Relaxed structures: Zn2SSe

Films of Zn2SSe with (11-20) faces were cut to different thicknesses. Each has the bulk's composition, and bare surfaces. The in-plane lattice was held at the bulk's, and all atoms relaxed.

The (11-20) surface of Zn2SSe (P3m1), 3.9 Å film, relaxed in PBEsol (GPAW):
8
Lattice="6.3721 0 0 0 6.7144 0 0 0 14.9405" pbc="T T F"
Se 0.911 5.622 6.232
S 4.106 1.085 6.451
Zn 3.093 5.901 7.125
Zn 6.227 0.82 7.168
Zn 3.093 2.544 7.815
Zn 6.227 4.178 7.772
S 4.106 4.443 8.49
Se 0.911 2.265 8.709

The (11-20) surface of Zn2SSe (P3m1), 5.8 Å film, relaxed in PBEsol (GPAW):
12
Lattice="6.3721 0 0 0 6.7144 0 0 0 16.8811" pbc="T T F"
Se 0.839 5.443 6.288
S 4.03 1.207 6.449
Zn 6.186 0.768 6.873
Zn 3.056 5.953 6.928
Se 0.899 2.249 8.441
Zn 3.393 2.221 8.441
S 4.064 4.504 8.441
Zn 0.064 4.571 8.441
Zn 6.186 0.768 10.008
Zn 3.056 5.953 9.953
S 4.03 1.207 10.432
Se 0.839 5.443 10.593

The (11-20) surface of Zn2SSe (P3m1), 7.8 Å film, relaxed in PBEsol (GPAW):
16
Lattice="6.3721 0 0 0 6.7144 0 0 0 18.8216" pbc="T T F"
Se 0.833 5.483 6.215
S 4.017 1.169 6.482
Zn 6.164 0.746 6.964
Zn 3.008 5.944 7.014
Zn 0.017 4.531 8.278
Zn 3.344 2.244 8.388
Se 0.872 2.248 8.488
S 4.047 4.493 8.458
Se 0.872 5.605 10.334
S 4.047 1.136 10.363
Zn 3.344 5.601 10.433
Zn 0.017 1.174 10.543
Zn 3.008 2.587 11.807
Zn 6.164 4.103 11.857
S 4.017 4.527 12.34
Se 0.833 2.125 12.607
